CuNi5O8 (R-3m)

The starting structure is that of CuCo5O8 (R-3m), with Co replaced by Ni.

Method
VASP relaxed the atoms and the lattice in PBE+U, with PBE PAW potentials (O, Ni_pv, Cu), a 520 eV cutoff, Gaussian smearing of 0.05 eV, U = 6.2 eV on Ni d and 5×5×5 k-points along the computed cell's own vectors. r2SCAN was run once at that geometry, with no U, from the same starting spins. The spins are collinear and spin–orbit coupling is left out, so no moment has an orbital part. An atom's moment is the part within a sphere round it, so the atoms' moments needn't add up to the cell's. In a test, such moments on V to Ni lay typically 0.2 to 0.4 μB from measured ordered moments. In a test, a search of spin orders like the one below ended with antiparallel spins for three in four known antiferromagnets, and with parallel ones for seven in eight ferromagnets.

Computing times, on virtual CPUs of a shared Intel Xeon server
Method | k-points | Work | Runs | Total CPU time
PBE+U (VASP) | 5×5×5 | 1 cell of 14 atoms, relaxed | 22 | 7.8 h
r2SCAN (VASP) | 5×5×5 | 1 cell of 14 atoms, fixed geometry | 1 | 30 min
A total includes any relaxation, mostly from another method's geometry, and further runs for band edges, spin states, other properties or references, whose cells and meshes can differ.

In a metal, r2SCAN tends to overstate moments. The PBE+U formation energy is against the pure elements, each relaxed by the same method but with no U on Ni. It includes the fitted corrections of Wang et al. (2021) that the Materials Project uses: −0.687 eV for each O and −2.541 eV for each Ni. In a test on known compounds, such values lay typically 0.05 eV per atom from measured enthalpies, and over 0.18 in one case of ten. It doesn't show whether the crystal is stable against other compounds.

Structure
The crystal is trigonal, R-3m (No. 166, hexagonal axes), with a = 5.839 Å, c = 14.377 Å. These and the sites are of the conventional cell, and the computed one has 14 atoms.

Element | Site | Position | Spin moment in PBE+U (μB) | Spin moment in r2SCAN (μB)
O | 6c | 0, 0, 0.2577 | −0.22 | −0.14
O | 18h | 0.1746, 0.3491, 0.0836 | −0.03 | 0.02
Ni | 6c | 0, 0, 0.1283 | −2.00 | −1.75
Ni | 9e | 0, 1/2, 0 | 1.62 | 1.30
Cu | 3b | 0, 0, 1/2 | 0.61 | 0.81

Results
Net spin moment of the 14-atom cell: PBE+U gives 0.73 μB, r2SCAN gives 0.95 μB
Formation energy: PBE+U gives −0.982 eV/atom
Volume: PBE+U gives 10.11 Å³ per atom

In PBE+U the state given has antiparallel spins that don't cancel, and no gap or one of under 0.1 eV. Its spins started with sizes of 1 μB on Ni and 1 μB on Cu. The crystal was first relaxed from a start with parallel spins, and two other patterns of signs were then tried at that geometry. The lower lay 111 meV per atom of Cu or Ni below the first state, so it was relaxed in its turn and is the one given. The first had antiparallel spins that don't cancel, with a net moment of 9.00 μB for this cell. An order that wasn't tried may lie lower. The relaxation kept the symmetry of the atoms and their starting spins. Any distortions of under 0.02 Å were then averaged out.